Zr6GaGe (P-6m2)

Zr6GaGe was built from Zr6GaAl (P-6m2) by replacing Al by Ge.

r2SCAN: meta-GGA DFT (our DFT code), gave the structure
HSE06: hybrid DFT (our DFT code), at the r2SCAN geometry
PBEsol: plane-wave DFT (our DFT code), relaxed for itself
PET-OMat-S: machine-learned potential, relaxed for itself

Computing times, on virtual CPUs of a shared AMD EPYC server
Method | k-points | One run
r2SCAN (our DFT code) | 7×7×7 | 48 s on 1 CPU
PBEsol (our DFT code) | 7×7×7 | 32 s on 1 CPU
LAK (VASP) | 7×7×7 | not given
HSE06 (our DFT code) | 6×6×6 | 55 s on 6 CPUs
PET-OMat-S | n/a | under 1 s on 1 CPU
One run is the wall time to compute the 8-atom cell from scratch, at fixed geometry with those k-points, plus any analysis of its bands, orbitals and charges, which differs between methods.

HSE06 tends to make a metal's bands too wide and its moments too large, so a GGA is often nearer to measurement. The density of states is a broadened average over interpolated bands, and can be 20% or more from the value at the Fermi level itself.

data_Zr6GaGe
_symmetry_space_group_name_H-M 'P-6m2'
_symmetry_Int_Tables_number 187
_cell_length_a 6.132
_cell_length_b 6.132
_cell_length_c 5.037
_cell_angle_alpha 90
_cell_angle_beta 90
_cell_angle_gamma 120
loop_
_atom_site_label
_atom_site_fract_x
_atom_site_fract_y
_atom_site_fract_z
Ge1 0 0 0.5
Ga1 0.6667 0.3333 0
Zr1 0.1615 0.3231 0
Zr2 0.5043 0.0086 0.5

Property | r2SCAN | HSE06 | PBEsol | PET-OMat-S
Formation energy (eV/atom) | −0.369 | n/a | −0.390 | −0.336
Volume per atom (Å³) | 20.50 | n/a | 19.81 | 20.65
Density of states at E_F (states/eV per atom) | 0.55 | 0.45 | 0.62 | n/a
Highest phonon at Γ (cm⁻¹) | n/a | n/a | 231 | 207

It has no band gap in r2SCAN, and the states at the Fermi level are mainly Zr d. It has none in HSE06 either.

At 0 K, PBEsol finds it unstable against strain.